Relaxed structures: ScAu

Films of ScAu with (110) faces were cut to different thicknesses. Each has the bulk's composition, and bare surfaces. The in-plane lattice was held at the bulk's, and all atoms relaxed.

The (110) surface of ScAu (Pm-3m), 4.7 Å film, relaxed in r2SCAN:
4
Lattice="3.3824 0 0 0 4.7835 0 0 0 15.3734" pbc="T T F"
Sc 0 2.392 6.493
Au 1.691 0 6.704
Au 1.691 2.392 8.67
Sc 0 0 8.881

The (110) surface of ScAu (Pm-3m), 4.7 Å film, relaxed in PBEsol:
4
Lattice="3.354 0 0 0 4.7432 0 0 0 15.3734" pbc="T T F"
Sc 0 2.372 6.481
Au 1.677 0 6.725
Au 1.677 2.372 8.648
Sc 0 0 8.893

The (110) surface of ScAu (Pm-3m), 9.5 Å film, relaxed in r2SCAN (doubtful: the cells may differ in a second way, such as a distortion that only some of them made, so their differences needn't come from the stated change):
8
Lattice="3.3824 0 0 0 4.7835 0 0 0 20.1202" pbc="T T F"
Sc 0 2.392 6.402
Au 1.691 0 6.667
Au 1.691 2.392 8.701
Sc 0 0 8.902
Sc 0 2.392 11.219
Au 1.691 0 11.419
Au 1.691 2.392 13.454
Sc 0 0 13.719

The (110) surface of ScAu (Pm-3m), 9.5 Å film, relaxed in PBEsol (doubtful: the cells may differ in a second way, such as a distortion that only some of them made, so their differences needn't come from the stated change):
8
Lattice="3.354 0 0 0 4.7432 0 0 0 20.1202" pbc="T T F"
Sc 0 2.372 6.41
Au 1.677 0 6.701
Au 1.677 2.372 8.692
Sc 0 0 8.92
Sc 0 2.372 11.2
Au 1.677 0 11.428
Au 1.677 2.372 13.419
Sc 0 0 13.71

The (110) surface of ScAu (Pm-3m), 14.2 Å film, relaxed in r2SCAN (doubtful: the cells may differ in a second way, such as a distortion that only some of them made, so their differences needn't come from the stated change):
12
Lattice="3.3824 0 0 0 4.7835 0 0 0 24.867" pbc="T T F"
Sc 0 2.392 6.372
Au 1.691 0 6.632
Au 1.691 2.392 8.675
Sc 0 0 8.867
Sc 0 2.392 11.178
Au 1.691 0 11.347
Au 1.691 2.392 13.52
Sc 0 0 13.689
Sc 0 2.392 16
Au 1.691 0 16.192
Au 1.691 2.392 18.235
Sc 0 0 18.495

The (110) surface of ScAu (Pm-3m), 14.2 Å film, relaxed in PBEsol (doubtful: the cells may differ in a second way, such as a distortion that only some of them made, so their differences needn't come from the stated change):
12
Lattice="3.354 0 0 0 4.7432 0 0 0 24.867" pbc="T T F"
Sc 0 2.372 6.39
Au 1.677 0 6.68
Au 1.677 2.372 8.673
Sc 0 0 8.9
Sc 0 2.372 11.172
Au 1.677 0 11.378
Au 1.677 2.372 13.489
Sc 0 0 13.695
Sc 0 2.372 15.967
Au 1.677 0 16.194
Au 1.677 2.372 18.187
Sc 0 0 18.477

The (110) surface of ScAu (Pm-3m), 19.0 Å film, relaxed in r2SCAN (doubtful: the cells may differ in a second way, such as a distortion that only some of them made, so their differences needn't come from the stated change):
16
Lattice="3.3824 0 0 0 4.7835 0 0 0 29.6138" pbc="T T F"
Sc 0 2.392 6.357
Au 1.691 0 6.611
Au 1.691 2.392 8.663
Sc 0 0 8.843
Sc 0 2.392 11.153
Au 1.691 0 11.314
Au 1.691 2.392 13.499
Sc 0 0 13.656
Sc 0 2.392 15.957
Au 1.691 0 16.115
Au 1.691 2.392 18.3
Sc 0 0 18.461
Sc 0 2.392 20.771
Au 1.691 0 20.951
Au 1.691 2.392 23.003
Sc 0 0 23.257

The (110) surface of ScAu (Pm-3m), 19.0 Å film, relaxed in PBEsol (doubtful: the cells may differ in a second way, such as a distortion that only some of them made, so their differences needn't come from the stated change):
16
Lattice="3.354 0 0 0 4.7432 0 0 0 29.6138" pbc="T T F"
Sc 0 2.372 6.39
Au 1.677 0 6.674
Au 1.677 2.372 8.677
Sc 0 0 8.892
Sc 0 2.372 11.162
Au 1.677 0 11.357
Au 1.677 2.372 13.48
Sc 0 0 13.677
Sc 0 2.372 15.937
Au 1.677 0 16.133
Au 1.677 2.372 18.257
Sc 0 0 18.452
Sc 0 2.372 20.722
Au 1.677 0 20.936
Au 1.677 2.372 22.94
Sc 0 0 23.224
